Relaxed structures: La2Ti2O7

In La2Ti2O7, a fraction x of the Ti atoms was replaced by Hf. Every composition used one cell of 22 atoms with 4 of these sites, and the atoms and the lattice relaxed.

La2Ti2O7 (Fd-3m), relaxed in PW91 (SIESTA):
{"group": "Fd-3m", "origin": 2, "cell": {"a": 10.499}, "sites": [["La", "16d", 0, 0, 0.5], ["O", "8b", 0.125, 0.125, 0.625], ["O", "48f", 0.0725, 0.375, 0.375], ["Ti", "16c", 0, 0, 0]]}

La4HfTi3O14 (R-3m), relaxed in r2SCAN (VASP):
{"group": "R-3m", "cell": {"a": 7.434, "c": 18.188}, "sites": [["Hf", "3a", 0, 0, 0], ["La", "3b", 0, 0, 0.5], ["La", "9e", 0, 0.5, 0], ["O", "6c", 0, 0, 0.3752], ["O", "18h", 0.0573, 0.5286, 0.6074], ["O", "18h", 0.0709, 0.5354, 0.8549], ["Ti", "9d", 0, 0.5, 0.5]]}

La4HfTi3O14 (R-3m), relaxed in PW91 (SIESTA):
{"group": "R-3m", "cell": {"a": 7.486, "c": 18.328}, "sites": [["Hf", "3a", 0, 0, 0], ["La", "3b", 0, 0, 0.5], ["La", "9e", 0, 0.5, 0], ["O", "6c", 0, 0, 0.3753], ["O", "18h", 0.0559, 0.528, 0.6075], ["O", "18h", 0.071, 0.5355, 0.8547], ["Ti", "9d", 0, 0.5, 0.5]]}

La2HfTiO7 (Imma), relaxed in r2SCAN (VASP):
{"group": "Imma", "cell": {"a": 7.483, "b": 7.491, "c": 10.588}, "sites": [["Hf", "4d", 0.25, 0.25, 0.75], ["La", "4b", 0, 0, 0.5], ["La", "4c", 0.25, 0.25, 0.25], ["O", "4e", 0, 0.25, 0.0662], ["O", "4e", 0, 0.25, 0.3746], ["O", "4e", 0, 0.25, 0.6655], ["O", "16j", 0.1956, 0.0435, 0.876], ["Ti", "4a", 0, 0, 0]]}

La2HfTiO7 (Imma), relaxed in PBE (Quantum ESPRESSO):
{"group": "Imma", "cell": {"a": 7.538, "b": 7.539, "c": 10.665}, "sites": [["Hf", "4a", 0, 0, 0], ["La", "4b", 0, 0, 0.5], ["La", "4d", 0.25, 0.25, 0.75], ["O", "4e", 0, 0.25, 0.315], ["O", "4e", 0, 0.25, 0.6243], ["O", "4e", 0, 0.25, 0.9141], ["O", "16j", 0.2077, 0.0543, 0.126], ["Ti", "4c", 0.25, 0.25, 0.25]]}

La2HfTiO7 (Imma), relaxed in PW91 (SIESTA):
{"group": "Imma", "cell": {"a": 7.543, "b": 7.546, "c": 10.675}, "sites": [["Hf", "4d", 0.25, 0.25, 0.75], ["La", "4b", 0, 0, 0.5], ["La", "4c", 0.25, 0.25, 0.25], ["O", "4e", 0, 0.25, 0.0651], ["O", "4e", 0, 0.25, 0.3745], ["O", "4e", 0, 0.25, 0.6646], ["O", "16j", 0.1959, 0.0424, 0.876], ["Ti", "4a", 0, 0, 0]]}

La4Hf3TiO14 (R-3m), relaxed in r2SCAN (VASP):
{"group": "R-3m", "cell": {"a": 7.54, "c": 18.484}, "sites": [["Hf", "9d", 0, 0.5, 0.5], ["La", "3b", 0, 0, 0.5], ["La", "9e", 0, 0.5, 0], ["O", "6c", 0, 0, 0.3748], ["O", "18h", 0.06, 0.53, 0.862], ["O", "18h", 0.0734, 0.5367, 0.6098], ["Ti", "3a", 0, 0, 0]]}

La4Hf3TiO14 (R-3m), relaxed in PBE (Quantum ESPRESSO):
{"group": "R-3m", "cell": {"a": 7.6, "c": 18.619}, "sites": [["Hf", "9e", 0, 0.5, 0], ["La", "3a", 0, 0, 0], ["La", "9d", 0, 0.5, 0.5], ["O", "6c", 0, 0, 0.1253], ["O", "18h", 0.0587, 0.5293, 0.3626], ["O", "18h", 0.0736, 0.5368, 0.1101], ["Ti", "3b", 0, 0, 0.5]]}

La4Hf3TiO14 (R-3m), relaxed in PW91 (SIESTA):
{"group": "R-3m", "cell": {"a": 7.602, "c": 18.628}, "sites": [["Hf", "9d", 0, 0.5, 0.5], ["La", "3b", 0, 0, 0.5], ["La", "9e", 0, 0.5, 0], ["O", "6c", 0, 0, 0.3747], ["O", "18h", 0.0588, 0.5294, 0.8624], ["O", "18h", 0.0735, 0.5368, 0.61], ["Ti", "3a", 0, 0, 0]]}

La2Hf2O7 (Fd-3m), relaxed in PW91 (SIESTA):
{"group": "Fd-3m", "origin": 2, "cell": {"a": 10.835}, "sites": [["Hf", "16c", 0, 0, 0], ["La", "16d", 0, 0, 0.5], ["O", "8b", 0.125, 0.125, 0.625], ["O", "48f", 0.0802, 0.375, 0.375]]}
